Relaxed structures: Pb2Si3C5

Films of Pb2Si3C5 with (100) faces were cut to different thicknesses. Each has the bulk's composition, and bare surfaces. Indices refer to the conventional cell of the ordered crystal (C2). The in-plane lattice was held at the bulk's, and all atoms relaxed.

The (100) surface of Pb2Si3C5 (C2), 3.7 Å film, relaxed in PBE (VASP):
10
Lattice="7.4169 0 0 0 4.7518 0 0 0 16.0156" pbc="T T F"
Pb 3.211 2.764 6.481
C 6.126 1.929 6.904
Si 5.258 0.379 7.36
C 5.63 3.311 7.647
C 3.645 0.86 8.008
Si 7.353 2.57 8.008
C 1.66 3.311 8.368
Si 2.033 0.379 8.655
C 1.164 1.929 9.112
Pb 4.08 2.764 9.534

The (100) surface of Pb2Si3C5 (C2), 7.5 Å film, relaxed in PBE (VASP):
20
Lattice="7.4169 0 0 0 4.7518 0 0 0 19.7643" pbc="T T F"
Pb 2.065 0.922 5.754
C 7.155 1.073 7.222
C 0.74 4.691 7.5
Si 5.402 0.457 7.581
C 3.637 1.062 7.751
Si 0.035 2.868 8.052
C 5.902 3.757 8.586
Si 2.073 0.582 8.751
Pb 4.088 2.776 9.379
C 1.016 2.007 9.456
C 2.502 4.383 10.309
Pb 6.847 0.4 10.385
Si 1.445 2.957 11.014
C 5.033 1.382 11.178
Si 3.483 0.492 11.712
C 7.298 3.438 12.013
Si 5.534 2.833 12.183
C 2.779 2.315 12.264
C 3.78 3.449 12.542
Pb 1.453 3.298 14.01

The (100) surface of Pb2Si3C5 (C2), 11.2 Å film, relaxed in PBE (VASP):
30
Lattice="7.4169 0 0 0 4.7518 0 0 0 23.5129" pbc="T T F"
Pb 2.066 0.802 5.785
C 7.229 0.99 7.183
Si 5.443 0.399 7.529
C 0.795 4.577 7.54
C 3.665 0.997 7.807
Si 0.086 2.775 8.039
C 5.906 3.657 8.483
Si 2.113 0.451 8.836
Pb 4.133 2.71 9.358
C 1.009 1.89 9.483
Pb 6.677 0.427 10.223
C 2.667 4.166 10.389
Si 1.445 2.822 11.049
C 4.955 1.608 11.197
Si 3.582 0.448 11.756
C 7.29 3.596 11.756
C 2.208 1.608 12.316
Si 5.718 2.822 12.464
C 4.496 4.166 13.124
Pb 0.486 0.427 13.29
C 6.155 1.89 14.03
Pb 3.03 2.71 14.155
Si 5.05 0.451 14.677
C 1.258 3.657 15.03
Si 7.077 2.775 15.474
C 3.498 0.997 15.706
Si 1.72 0.399 15.984
C 6.368 4.577 15.973
C 7.351 0.99 16.33
Pb 5.097 0.802 17.728

The (100) surface of Pb2Si3C5 (C2), 15.0 Å film, relaxed in PBE (VASP):
40
Lattice="7.4169 0 0 0 4.7518 0 0 0 27.2616" pbc="T T F"
Pb 2.073 0.779 5.78
C 7.223 0.942 7.164
Si 5.44 0.353 7.523
C 0.795 4.533 7.519
C 3.669 0.963 7.813
Si 0.081 2.73 8.014
C 5.906 3.613 8.475
Si 2.114 0.409 8.82
Pb 4.154 2.662 9.383
C 0.998 1.845 9.451
Pb 6.681 0.366 10.232
C 2.668 4.126 10.379
Si 1.431 2.778 11.006
C 4.987 1.562 11.235
Si 3.61 0.4 11.748
C 7.297 3.538 11.777
C 2.19 1.558 12.239
Si 5.758 2.738 12.546
C 4.498 4.109 13.134
Pb 0.523 0.388 13.261
Pb 2.868 2.764 14.001
C 6.31 1.733 14.128
Si 5.05 0.362 14.716
C 1.201 3.934 15.023
C 3.511 1.162 15.485
Si 7.199 2.776 15.514
C 5.822 3.938 16.027
Si 1.96 0.402 16.256
C 0.723 1.75 16.883
Pb 4.127 2.742 17.03
C 2.394 4.221 17.81
Pb 6.655 0.286 17.879
Si 1.278 2.785 18.441
C 4.902 1.237 18.787
Si 3.311 0.354 19.248
C 7.139 3.339 19.448
C 2.597 2.157 19.742
Si 5.369 2.729 19.739
C 3.585 3.318 20.097
Pb 1.318 3.155 21.482
